Relaxed structures: Mn2Ga2S5

One point defect at a time was put into Mn2Ga2S5: S vacancy (6-fold site); Ga vacancy; H interstitial. The perfect cell has 36 atoms. Its lattice was held, and the atoms relaxed.

Mn2Ga2S5 (P-3m1), spin-polarized, not the ground state, relaxed in r2SCAN+rVV10:
{"group": "P-3m1", "cell": {"a": 3.682, "c": 15.257}, "sites": [["Ga", "2d", "1/3", "2/3", 0.6689], ["Mn", "2d", "1/3", "2/3", 0.0994], ["S", "1a", 0, 0, 0], ["S", "2d", "1/3", "2/3", 0.3963], ["S", "2d", "1/3", "2/3", 0.8124]]}

Mn2Ga2S5 (P-3m1), spin-polarized, not the ground state, relaxed in rVV10:
{"group": "P-3m1", "cell": {"a": 3.71, "c": 15.272}, "sites": [["Ga", "2d", "1/3", "2/3", 0.3314], ["Mn", "2d", "1/3", "2/3", 0.9022], ["S", "1a", 0, 0, 0], ["S", "2d", "1/3", "2/3", 0.184], ["S", "2d", "1/3", "2/3", 0.6011]]}

A neutral S vacancy (6-fold site) in Mn2Ga2S5 (P-3m1), 36-atom cell, spin-polarized, not the ground state, relaxed in r2SCAN+rVV10:
{"group": "P-3m1", "cell": {"a": 7.365, "c": 15.257}, "sites": [["Ga", "2d", "1/3", "2/3", 0.331], ["Ga", "6i", 0.1656, 0.3312, 0.6733], ["Mn", "2d", "1/3", "2/3", 0.9013], ["Mn", "6i", 0.1695, 0.3391, 0.0978], ["S", "2d", "1/3", "2/3", 0.1867], ["S", "2d", "1/3", "2/3", 0.6101], ["S", "3e", 0, 0.5, 0], ["S", "6i", 0.1639, 0.3278, 0.8184], ["S", "6i", 0.1658, 0.3316, 0.3935]]}

A neutral S vacancy (6-fold site) in Mn2Ga2S5 (P-3m1), 36-atom cell, spin-polarized, not the ground state, relaxed in rVV10:
{"group": "P-3m1", "cell": {"a": 7.419, "c": 15.272}, "sites": [["Ga", "2d", "1/3", "2/3", 0.3326], ["Ga", "6i", 0.1651, 0.3302, 0.6744], ["Mn", "2d", "1/3", "2/3", 0.9045], ["Mn", "6i", 0.1716, 0.3432, 0.0963], ["S", "2d", "1/3", "2/3", 0.1858], ["S", "2d", "1/3", "2/3", 0.6092], ["S", "3e", 0, 0.5, 0], ["S", "6i", 0.1635, 0.327, 0.8231], ["S", "6i", 0.1653, 0.3306, 0.3965]]}

A neutral Ga vacancy in Mn2Ga2S5 (P-3m1), 36-atom cell, spin-polarized, not the ground state, relaxed in r2SCAN+rVV10:
{"group": "P3m1", "cell": {"a": 7.365, "c": 15.257}, "sites": [["Ga", "1c", "2/3", "1/3", 0.3316], ["Ga", "3d", 0.0189, 0.5095, 0.6595], ["Ga", "3d", 0.1668, 0.3336, 0.3314], ["Mn", "1a", 0, 0, 0.0973], ["Mn", "1c", "2/3", "1/3", 0.892], ["Mn", "3d", 0.1632, 0.3264, 0.8956], ["Mn", "3d", 0.5, 0.0001, 0.0983], ["S", "1a", 0, 0, 0.3946], ["S", "1a", 0, 0, 0.8197], ["S", "1b", "1/3", "2/3", 0.9967], ["S", "1c", "2/3", "1/3", 0.1858], ["S", "1c", "2/3", "1/3", 0.6131], ["S", "3d", 0, 0.5, 0.3951], ["S", "3d", 0.0024, 0.5012, 0.8165], ["S", "3d", 0.1574, 0.3148, 0.6173], ["S", "3d", 0.167, 0.334, 0.1853], ["S", "3d", 0.3346, 0.1673, 0.0012]]}

A neutral Ga vacancy in Mn2Ga2S5 (P-3m1), 36-atom cell, spin-polarized, not the ground state, relaxed in rVV10:
{"group": "P3m1", "cell": {"a": 7.419, "c": 15.272}, "sites": [["Ga", "1c", "2/3", "1/3", 0.334], ["Ga", "3d", 0.0192, 0.5096, 0.6557], ["Ga", "3d", 0.1668, 0.3336, 0.3335], ["Mn", "1a", 0, 0, 0.0973], ["Mn", "1c", "2/3", "1/3", 0.8911], ["Mn", "3d", 0.1634, 0.3268, 0.8957], ["Mn", "3d", 0.5003, 0.0005, 0.0985], ["S", "1a", 0, 0, 0.3993], ["S", "1a", 0, 0, 0.8217], ["S", "1b", "1/3", "2/3", 0.9962], ["S", "1c", "2/3", "1/3", 0.1852], ["S", "1c", "2/3", "1/3", 0.6075], ["S", "3d", 0.0004, 0.5002, 0.3998], ["S", "3d", 0.0026, 0.5013, 0.8169], ["S", "3d", 0.1548, 0.3097, 0.6143], ["S", "3d", 0.1671, 0.3342, 0.1841], ["S", "3d", 0.3354, 0.1677, 0.0012]]}

A neutral H interstitial in Mn2Ga2S5 (P-3m1), 36-atom cell, spin-polarized, not the ground state, relaxed in r2SCAN+rVV10:
37
Lattice="7.365 0 0 -3.6825 6.3783 0 0 0 15.2565" pbc="T T T"
S 0 0.079 0.013
S -1.853 3.288 0.002
S 1.853 3.288 0.002
Mn 0 2.215 1.48
Mn 3.682 2.228 1.491
Mn -1.845 5.405 1.491
Mn 1.845 5.405 1.491
S 1.843 1.153 2.826
S 5.522 1.153 2.826
S 0 4.34 2.826
S 3.682 4.344 2.836
Ga 1.841 1.14 5.031
Ga 5.524 1.14 5.031
Ga 0 4.327 5.034
Ga 3.683 4.33 5.039
S 0 2.201 6.014
S 3.682 2.203 6.008
S -1.839 5.392 6.015
S 1.839 5.392 6.015
S 1.941 1.075 9.118
S 5.424 1.075 9.118
S 3.683 4.274 9.196
S 0 4.13 9.344
Ga 3.682 2.164 10.128
Ga -1.799 5.336 10.146
Ga 1.799 5.336 10.146
Ga 0 1.586 10.351
H 0 0.057 10.834
S 3.682 2.208 12.368
S -1.814 5.407 12.412
S 1.814 5.407 12.412
S 0 2.299 12.5
Mn 1.827 1.163 13.691
Mn 5.538 1.163 13.691
Mn 0 4.394 13.729
Mn 3.682 4.351 13.653
S 3.683 0.11 15.249

A neutral H interstitial in Mn2Ga2S5 (P-3m1), 36-atom cell, spin-polarized, not the ground state, relaxed in rVV10:
37
Lattice="7.4195 0 0 -3.7097 6.4255 0 0 0 15.2722" pbc="T T T"
Mn 0 2.233 1.47
Mn 3.71 2.249 1.472
Mn -1.86 5.443 1.482
Mn 1.86 5.443 1.482
S 1.863 1.162 2.784
S 5.557 1.162 2.784
S 0 4.372 2.79
S 3.71 4.375 2.805
Ga 1.857 1.15 5.042
Ga 5.563 1.15 5.042
Ga 0 4.36 5.05
Ga 3.71 4.364 5.057
S 0 2.216 6.064
S 3.71 2.221 6.062
S -1.852 5.434 6.069
S 1.852 5.434 6.069
S 1.951 1.064 9.076
S 5.469 1.064 9.076
S 3.71 4.304 9.16
S 0 4.113 9.291
Ga 3.71 2.165 10.122
Ga -1.796 5.351 10.134
Ga 1.796 5.351 10.134
Ga 0 1.623 10.358
H 0 0.112 10.94
S 3.71 2.223 12.407
S -1.814 5.44 12.449
S 1.814 5.44 12.449
S 0 2.354 12.573
Mn 1.838 1.174 13.726
Mn 5.581 1.174 13.726
Mn 3.71 4.385 13.678
Mn 0 4.439 13.783
S 3.71 0.105 15.238
S 0 0.083 15.269
S -1.871 3.321 15.27
S 1.871 3.321 15.27
